Relaxed structures: Pd2AgCu5

One point defect at a time was put into Pd2AgCu5: Ag-on-Cu antisite (next to 2 Ag, 6 Cu and 4 Pd); Pd vacancy; Ag vacancy. The perfect cell has 32 atoms. Its lattice was held, and the atoms relaxed.

Pd2AgCu5 (I4/mmm), relaxed in r2SCAN:
{"group": "I4/mmm", "cell": {"a": 5.404, "c": 7.195}, "sites": [["Ag", "2b", 0, 0, 0.5], ["Cu", "2a", 0, 0, 0], ["Cu", "8f", 0.25, 0.25, 0.25], ["Pd", "4c", 0, 0.5, 0]]}

Pd2AgCu5 (I4/mmm), relaxed in r2SCAN+D3(BJ)-ATM:
{"group": "I4/mmm", "cell": {"a": 5.39, "c": 7.167}, "sites": [["Ag", "2b", 0, 0, 0.5], ["Cu", "2a", 0, 0, 0], ["Cu", "8f", 0.25, 0.25, 0.25], ["Pd", "4c", 0, 0.5, 0]]}

A neutral Ag-on-Cu antisite (next to 2 Ag, 6 Cu and 4 Pd) in Pd2AgCu5 (I4/mmm), 32-atom cell, relaxed in r2SCAN:
{"group": "C2/m", "cell": {"a": 16.294, "b": 7.642, "c": 7.642, "beta": 117.97}, "sites": [["Ag", "2a", 0, 0, 0], ["Ag", "4i", 0.1253, 0.5, 0.3765], ["Ag", "4i", 0.1278, 0, 0.8741], ["Cu", "2b", 0, 0.5, 0], ["Cu", "2c", 0, 0, 0.5], ["Cu", "2d", 0, 0.5, 0.5], ["Cu", "4e", 0.25, 0.25, 0], ["Cu", "4f", 0.25, 0.25, 0.5], ["Cu", "4i", 0.1259, 0.5, 0.874], ["Cu", "4i", 0.1277, 0, 0.3812], ["Cu", "4i", 0.2486, 0, 0.7459], ["Cu", "4i", 0.2494, 0, 0.2501], ["Cu", "8j", 0.0006, 0.2544, 0.749], ["Pd", "8j", 0.1249, 0.2509, 0.6245], ["Pd", "8j", 0.1286, 0.2564, 0.1268]]}

A neutral Ag-on-Cu antisite (next to 2 Ag, 6 Cu and 4 Pd) in Pd2AgCu5 (I4/mmm), 32-atom cell, relaxed in PBEsol:
{"group": "C2/m", "cell": {"a": 16.21, "b": 7.59, "c": 7.59, "beta": 117.92}, "sites": [["Ag", "2a", 0, 0, 0], ["Ag", "4i", 0.1253, 0.5, 0.3764], ["Ag", "4i", 0.1276, 0, 0.8742], ["Cu", "2b", 0, 0.5, 0], ["Cu", "2c", 0, 0, 0.5], ["Cu", "2d", 0, 0.5, 0.5], ["Cu", "4e", 0.25, 0.25, 0], ["Cu", "4f", 0.25, 0.25, 0.5], ["Cu", "4i", 0.1259, 0.5, 0.8741], ["Cu", "4i", 0.1275, 0, 0.3806], ["Cu", "4i", 0.2486, 0, 0.7461], ["Cu", "4i", 0.2495, 0, 0.2501], ["Cu", "8j", 0.0005, 0.2539, 0.7492], ["Pd", "8j", 0.1249, 0.2509, 0.6245], ["Pd", "8j", 0.1284, 0.256, 0.1268]]}

A neutral Ag-on-Cu antisite (next to 2 Ag, 6 Cu and 4 Pd) in Pd2AgCu5 (I4/mmm), 32-atom cell, relaxed in r2SCAN+D3(BJ)-ATM:
{"group": "C2/m", "cell": {"a": 16.235, "b": 7.623, "c": 7.623, "beta": 118.01}, "sites": [["Ag", "2a", 0, 0, 0], ["Ag", "4i", 0.1253, 0.5, 0.3765], ["Ag", "4i", 0.1278, 0, 0.8741], ["Cu", "2b", 0, 0.5, 0], ["Cu", "2c", 0, 0, 0.5], ["Cu", "2d", 0, 0.5, 0.5], ["Cu", "4e", 0.25, 0.25, 0], ["Cu", "4f", 0.25, 0.25, 0.5], ["Cu", "4i", 0.1259, 0.5, 0.874], ["Cu", "4i", 0.1277, 0, 0.3811], ["Cu", "4i", 0.2486, 0, 0.7459], ["Cu", "4i", 0.2494, 0, 0.2501], ["Cu", "8j", 0.0006, 0.2543, 0.7491], ["Pd", "8j", 0.1249, 0.2509, 0.6245], ["Pd", "8j", 0.1285, 0.2563, 0.1268]]}

A neutral Pd vacancy in Pd2AgCu5 (I4/mmm), 32-atom cell, relaxed in r2SCAN:
{"group": "Fmmm", "cell": {"a": 10.807, "b": 10.807, "c": 14.39}, "sites": [["Ag", "8c", 0, 0.25, 0.25], ["Ag", "8g", 0.2405, 0, 0], ["Cu", "8d", 0.25, 0, 0.25], ["Cu", "8h", 0, 0.2495, 0.5], ["Cu", "32p", 0.1208, 0.1241, 0.1235], ["Cu", "32p", 0.1268, 0.1245, 0.3757], ["Pd", "4b", 0, 0, 0.5], ["Pd", "8e", 0.25, 0.25, 0], ["Pd", "8f", 0.25, 0.25, 0.25], ["Pd", "8i", 0, 0, 0.2507]]}

A neutral Pd vacancy in Pd2AgCu5 (I4/mmm), 32-atom cell, relaxed in PBEsol:
{"group": "Fmmm", "cell": {"a": 10.733, "b": 10.733, "c": 14.323}, "sites": [["Ag", "8c", 0, 0.25, 0.25], ["Ag", "8g", 0.2412, 0, 0], ["Cu", "8d", 0.25, 0, 0.25], ["Cu", "8h", 0, 0.2496, 0.5], ["Cu", "32p", 0.1209, 0.1239, 0.1235], ["Cu", "32p", 0.1267, 0.1246, 0.3757], ["Pd", "4b", 0, 0, 0.5], ["Pd", "8e", 0.25, 0.25, 0], ["Pd", "8f", 0.25, 0.25, 0.25], ["Pd", "8i", 0, 0, 0.2508]]}

A neutral Pd vacancy in Pd2AgCu5 (I4/mmm), 32-atom cell, relaxed in r2SCAN+D3(BJ)-ATM:
{"group": "Fmmm", "cell": {"a": 10.781, "b": 10.781, "c": 14.334}, "sites": [["Ag", "8c", 0, 0.25, 0.25], ["Ag", "8g", 0.2406, 0, 0], ["Cu", "8d", 0.25, 0, 0.25], ["Cu", "8h", 0, 0.2496, 0.5], ["Cu", "32p", 0.1206, 0.1239, 0.1234], ["Cu", "32p", 0.1268, 0.1245, 0.3757], ["Pd", "4b", 0, 0, 0.5], ["Pd", "8e", 0.25, 0.25, 0], ["Pd", "8f", 0.25, 0.25, 0.25], ["Pd", "8i", 0, 0, 0.2508]]}

A neutral Ag vacancy in Pd2AgCu5 (I4/mmm), 32-atom cell, relaxed in r2SCAN:
{"group": "I4/mmm", "cell": {"a": 7.642, "c": 14.39}, "sites": [["Ag", "2a", 0, 0, 0], ["Ag", "4d", 0, 0.5, 0.25], ["Cu", "4c", 0, 0.5, 0], ["Cu", "4e", 0, 0, 0.2479], ["Cu", "16n", 0, 0.2401, 0.3764], ["Cu", "16n", 0, 0.2527, 0.1233], ["Pd", "8f", 0.25, 0.25, 0.25], ["Pd", "8h", 0.2425, 0.2425, 0.5]]}

A neutral Ag vacancy in Pd2AgCu5 (I4/mmm), 32-atom cell, relaxed in PBEsol:
{"group": "I4/mmm", "cell": {"a": 7.59, "c": 14.323}, "sites": [["Ag", "2a", 0, 0, 0], ["Ag", "4d", 0, 0.5, 0.25], ["Cu", "4c", 0, 0.5, 0], ["Cu", "4e", 0, 0, 0.2478], ["Cu", "16n", 0, 0.2406, 0.3763], ["Cu", "16n", 0, 0.2526, 0.1234], ["Pd", "8f", 0.25, 0.25, 0.25], ["Pd", "8h", 0.2426, 0.2426, 0.5]]}

A neutral Ag vacancy in Pd2AgCu5 (I4/mmm), 32-atom cell, relaxed in r2SCAN+D3(BJ)-ATM:
{"group": "I4/mmm", "cell": {"a": 7.623, "c": 14.334}, "sites": [["Ag", "2a", 0, 0, 0], ["Ag", "4d", 0, 0.5, 0.25], ["Cu", "4c", 0, 0.5, 0], ["Cu", "4e", 0, 0, 0.2477], ["Cu", "16n", 0, 0.2399, 0.3764], ["Cu", "16n", 0, 0.2527, 0.1233], ["Pd", "8f", 0.25, 0.25, 0.25], ["Pd", "8h", 0.2424, 0.2424, 0.5]]}
